Relaxed structures: SnSi3Ge4

In SnSi3Ge4, one Sn atom in 4 was replaced by Al or Bi. All runs used one cell of 32 atoms, in which the atoms and the lattice relaxed.

Al substituting for Sn in SnSi3Ge4 (P3m1), 1 in 4, relaxed in PBEsol (GPAW):
{"group": "P3m1", "cell": {"a": 7.957, "c": 13.273}, "sites": [["Al", "1a", 0, 0, 0.669], ["Ge", "1b", "1/3", "2/3", 0.3998], ["Ge", "1b", "1/3", "2/3", 0.5833], ["Ge", "1b", "1/3", "2/3", 0.9138], ["Ge", "1c", "2/3", "1/3", 0.3367], ["Ge", "3d", 0.1667, 0.3335, 0.3345], ["Ge", "3d", 0.3105, 0.1553, 0.5823], ["Ge", "3d", 0.3317, 0.1659, 0.9158], ["Ge", "3d", 0.3325, 0.1663, 0.3997], ["Si", "1a", 0, 0, 0.8539], ["Si", "1b", "1/3", "2/3", 0.0959], ["Si", "1c", "2/3", "1/3", 0.1534], ["Si", "3d", 0.1668, 0.3336, 0.1515], ["Si", "3d", 0.3339, 0.167, 0.0974], ["Si", "3d", 0.5007, 0.0015, 0.8563], ["Sn", "3d", 0.5042, 0.0084, 0.6606]]}

Bi substituting for Sn in SnSi3Ge4 (P3m1), 1 in 4, relaxed in PBEsol (GPAW):
{"group": "P3m1", "cell": {"a": 8.047, "c": 13.254}, "sites": [["Bi", "1a", 0, 0, 0.662], ["Ge", "1b", "1/3", "2/3", 0.395], ["Ge", "1b", "1/3", "2/3", 0.5793], ["Ge", "1b", "1/3", "2/3", 0.918], ["Ge", "1c", "2/3", "1/3", 0.3334], ["Ge", "3d", 0.1669, 0.3338, 0.3335], ["Ge", "3d", 0.333, 0.1665, 0.3946], ["Ge", "3d", 0.3357, 0.1678, 0.9172], ["Ge", "3d", 0.3484, 0.1742, 0.5792], ["Si", "1a", 0, 0, 0.8668], ["Si", "1b", "1/3", "2/3", 0.0997], ["Si", "1c", "2/3", "1/3", 0.15], ["Si", "3d", 0.0011, 0.5005, 0.8601], ["Si", "3d", 0.1665, 0.3331, 0.1501], ["Si", "3d", 0.3332, 0.1666, 0.0992], ["Sn", "3d", 0.0056, 0.5028, 0.6646]]}
